Sc6Al2O (Fm-3m)

The starting structure is a calculated one from the Alexandria database (agm005744509).

Method
r2SCAN: meta-GGA DFT (our DFT code), gave the structure
PBEsol: plane-wave DFT (our DFT code), relaxed for itself

Computing times, on virtual CPUs of a shared AMD EPYC server
Method | k-points | One run
r2SCAN (our DFT code) | 6×6×6 | 25 s on 1 CPU
PBEsol (our DFT code) | 6×6×6 | 15 s on 1 CPU
TM (VASP) | 6×6×6 | not given
rSCAN (GPAW) | 6×6×6 | not given
HSE06 (our DFT code) | 6×6×6 | 58 s on 4 CPUs
HSEsol (our DFT code) | 6×6×6 | 59 s on 4 CPUs
One run is the wall time to compute the 9-atom cell from scratch, at fixed geometry with those k-points, plus any analysis of its bands, orbitals and charges, which differs between methods.

The resistivity is only the part that phonons cause in a perfect, ordered crystal, by the Boltzmann equation with harmonic phonons and no thermal expansion. In tests, half of 74 compounds measured 1.1 to 2 times r2SCAN's value, or 1.2 to 2.1 times PBEsol's, in part from their defects. A quarter measured more, carbides often several times as much, and a few about a third less than was computed. Oxides are less sure: in IrO₂, both functionals give only about a quarter of a clean crystal's value. With a mean free path under about 3 nm a real metal's resistivity begins to saturate. That is left out, and may be why PBEsol puts titanium's and vanadium's about 25% high. Vanadium's is 60% high in r2SCAN, which makes its coupling too strong.

Structure
data_Sc6Al2O
_symmetry_space_group_name_H-M 'Fm-3m'
_symmetry_Int_Tables_number 225
_cell_length_a 8.828
_cell_length_b 8.828
_cell_length_c 8.828
_cell_angle_alpha 90
_cell_angle_beta 90
_cell_angle_gamma 90
loop_
_atom_site_label
_atom_site_fract_x
_atom_site_fract_y
_atom_site_fract_z
O1 0 0 0
Al1 0.25 0.25 0.25
Sc1 0 0 0.2477

Stability
At 0 K, r2SCAN finds no imaginary vibration in a supercell of 72 atoms.

Properties
Method | Formation energy (eV/atom) | Volume per atom (Å³) | Resistivity from phonons at 300 K (mean over directions), in μΩ cm | Bulk modulus (GPa)
r2SCAN | −0.984 | 19.11 | 63.4 | n/a
PBEsol | −0.951 | 18.59 | 45.1 | 84

It has no band gap in r2SCAN, and the states at the Fermi level are mainly Sc d. It has none in HSE06 or HSEsol either.